Relaxed structures: GaAl3B2N6

Hydrostatic pressure was applied to GaAl3B2N6. The atoms and the lattice relaxed at each pressure.

GaAl3B2N6 (P3m1), unstable to distortion according to a learned potential, relaxed in PBEsol (Quantum ESPRESSO):
{"group": "P3m1", "cell": {"a": 2.959, "c": 14.467}, "sites": [["Al", "1b", "1/3", "2/3", 0.0009], ["Al", "1b", "1/3", "2/3", 0.3191], ["Al", "1c", "2/3", "1/3", 0.4964], ["B", "1c", "2/3", "1/3", 0.1681], ["B", "1c", "2/3", "1/3", 0.8496], ["Ga", "1b", "1/3", "2/3", 0.6795], ["N", "1b", "1/3", "2/3", 0.1318], ["N", "1b", "1/3", "2/3", 0.4483], ["N", "1b", "1/3", "2/3", 0.8142], ["N", "1c", "2/3", "1/3", 0.2726], ["N", "1c", "2/3", "1/3", 0.6253], ["N", "1c", "2/3", "1/3", 0.9543]]}

GaAl3B2N6 (P3m1), unstable to distortion according to a learned potential, relaxed in LDA (VASP):
{"group": "P3m1", "cell": {"a": 2.938, "c": 14.366}, "sites": [["Al", "1b", "1/3", "2/3", 0.0008], ["Al", "1b", "1/3", "2/3", 0.3192], ["Al", "1c", "2/3", "1/3", 0.4966], ["B", "1c", "2/3", "1/3", 0.168], ["B", "1c", "2/3", "1/3", 0.8493], ["Ga", "1b", "1/3", "2/3", 0.6795], ["N", "1b", "1/3", "2/3", 0.1318], ["N", "1b", "1/3", "2/3", 0.4485], ["N", "1b", "1/3", "2/3", 0.8139], ["N", "1c", "2/3", "1/3", 0.2727], ["N", "1c", "2/3", "1/3", 0.6256], ["N", "1c", "2/3", "1/3", 0.9542]]}

GaAl3B2N6 (P3m1), unstable to distortion according to a learned potential, relaxed in SCAN (VASP):
{"group": "P3m1", "cell": {"a": 2.96, "c": 14.394}, "sites": [["Al", "1b", "1/3", "2/3", 0.0001], ["Al", "1b", "1/3", "2/3", 0.319], ["Al", "1c", "2/3", "1/3", 0.4965], ["B", "1c", "2/3", "1/3", 0.1683], ["B", "1c", "2/3", "1/3", 0.8499], ["Ga", "1b", "1/3", "2/3", 0.679], ["N", "1b", "1/3", "2/3", 0.1311], ["N", "1b", "1/3", "2/3", 0.4487], ["N", "1b", "1/3", "2/3", 0.814], ["N", "1c", "2/3", "1/3", 0.2733], ["N", "1c", "2/3", "1/3", 0.6254], ["N", "1c", "2/3", "1/3", 0.9548]]}

GaAl3B2N6 (P3m1), at 4 GPa, relaxed in PBEsol (Quantum ESPRESSO):
{"group": "P3m1", "cell": {"a": 2.94, "c": 14.399}, "sites": [["Al", "1b", "1/3", "2/3", 0.0011], ["Al", "1b", "1/3", "2/3", 0.3192], ["Al", "1c", "2/3", "1/3", 0.4965], ["B", "1c", "2/3", "1/3", 0.1678], ["B", "1c", "2/3", "1/3", 0.8494], ["Ga", "1b", "1/3", "2/3", 0.6798], ["N", "1b", "1/3", "2/3", 0.1318], ["N", "1b", "1/3", "2/3", 0.4482], ["N", "1b", "1/3", "2/3", 0.8142], ["N", "1c", "2/3", "1/3", 0.2725], ["N", "1c", "2/3", "1/3", 0.6252], ["N", "1c", "2/3", "1/3", 0.9543]]}

GaAl3B2N6 (P3m1), at 4 GPa, relaxed in LDA (VASP):
{"group": "P3m1", "cell": {"a": 2.921, "c": 14.305}, "sites": [["Al", "1b", "1/3", "2/3", 0.001], ["Al", "1b", "1/3", "2/3", 0.3194], ["Al", "1c", "2/3", "1/3", 0.4967], ["B", "1c", "2/3", "1/3", 0.1678], ["B", "1c", "2/3", "1/3", 0.8491], ["Ga", "1b", "1/3", "2/3", 0.6797], ["N", "1b", "1/3", "2/3", 0.1318], ["N", "1b", "1/3", "2/3", 0.4484], ["N", "1b", "1/3", "2/3", 0.8139], ["N", "1c", "2/3", "1/3", 0.2726], ["N", "1c", "2/3", "1/3", 0.6255], ["N", "1c", "2/3", "1/3", 0.9541]]}

GaAl3B2N6 (P3m1), at 8 GPa, relaxed in PBEsol (Quantum ESPRESSO):
{"group": "P3m1", "cell": {"a": 2.922, "c": 14.34}, "sites": [["Al", "1b", "1/3", "2/3", 0.0012], ["Al", "1b", "1/3", "2/3", 0.3194], ["Al", "1c", "2/3", "1/3", 0.4966], ["B", "1c", "2/3", "1/3", 0.1676], ["B", "1c", "2/3", "1/3", 0.8492], ["Ga", "1b", "1/3", "2/3", 0.68], ["N", "1b", "1/3", "2/3", 0.1318], ["N", "1b", "1/3", "2/3", 0.4482], ["N", "1b", "1/3", "2/3", 0.8142], ["N", "1c", "2/3", "1/3", 0.2724], ["N", "1c", "2/3", "1/3", 0.6251], ["N", "1c", "2/3", "1/3", 0.9542]]}

GaAl3B2N6 (P3m1), at 8 GPa, relaxed in LDA (VASP):
{"group": "P3m1", "cell": {"a": 2.904, "c": 14.248}, "sites": [["Al", "1b", "1/3", "2/3", 0.0011], ["Al", "1b", "1/3", "2/3", 0.3195], ["Al", "1c", "2/3", "1/3", 0.4967], ["B", "1c", "2/3", "1/3", 0.1676], ["B", "1c", "2/3", "1/3", 0.849], ["Ga", "1b", "1/3", "2/3", 0.6799], ["N", "1b", "1/3", "2/3", 0.1319], ["N", "1b", "1/3", "2/3", 0.4484], ["N", "1b", "1/3", "2/3", 0.814], ["N", "1c", "2/3", "1/3", 0.2725], ["N", "1c", "2/3", "1/3", 0.6254], ["N", "1c", "2/3", "1/3", 0.9541]]}

GaAl3B2N6 (P3m1), at 12 GPa, relaxed in PBEsol (Quantum ESPRESSO):
{"group": "P3m1", "cell": {"a": 2.906, "c": 14.284}, "sites": [["Al", "1b", "1/3", "2/3", 0.0014], ["Al", "1b", "1/3", "2/3", 0.3195], ["Al", "1c", "2/3", "1/3", 0.4967], ["B", "1c", "2/3", "1/3", 0.1674], ["B", "1c", "2/3", "1/3", 0.8491], ["Ga", "1b", "1/3", "2/3", 0.6802], ["N", "1b", "1/3", "2/3", 0.1319], ["N", "1b", "1/3", "2/3", 0.4481], ["N", "1b", "1/3", "2/3", 0.8143], ["N", "1c", "2/3", "1/3", 0.2723], ["N", "1c", "2/3", "1/3", 0.625], ["N", "1c", "2/3", "1/3", 0.9541]]}

GaAl3B2N6 (P3m1), at 12 GPa, relaxed in LDA (VASP):
{"group": "P3m1", "cell": {"a": 2.889, "c": 14.194}, "sites": [["Al", "1b", "1/3", "2/3", 0.0013], ["Al", "1b", "1/3", "2/3", 0.3196], ["Al", "1c", "2/3", "1/3", 0.4968], ["B", "1c", "2/3", "1/3", 0.1674], ["B", "1c", "2/3", "1/3", 0.8488], ["Ga", "1b", "1/3", "2/3", 0.6801], ["N", "1b", "1/3", "2/3", 0.1319], ["N", "1b", "1/3", "2/3", 0.4483], ["N", "1b", "1/3", "2/3", 0.814], ["N", "1c", "2/3", "1/3", 0.2724], ["N", "1c", "2/3", "1/3", 0.6253], ["N", "1c", "2/3", "1/3", 0.954]]}

GaAl3B2N6 (P3m1), at 12 GPa, relaxed in SCAN (VASP):
{"group": "P3m1", "cell": {"a": 2.909, "c": 14.225}, "sites": [["Al", "1b", "1/3", "2/3", 0.0003], ["Al", "1b", "1/3", "2/3", 0.3193], ["Al", "1c", "2/3", "1/3", 0.4968], ["B", "1c", "2/3", "1/3", 0.1676], ["B", "1c", "2/3", "1/3", 0.8493], ["Ga", "1b", "1/3", "2/3", 0.6801], ["N", "1b", "1/3", "2/3", 0.131], ["N", "1b", "1/3", "2/3", 0.4486], ["N", "1b", "1/3", "2/3", 0.8142], ["N", "1c", "2/3", "1/3", 0.2729], ["N", "1c", "2/3", "1/3", 0.6253], ["N", "1c", "2/3", "1/3", 0.9545]]}
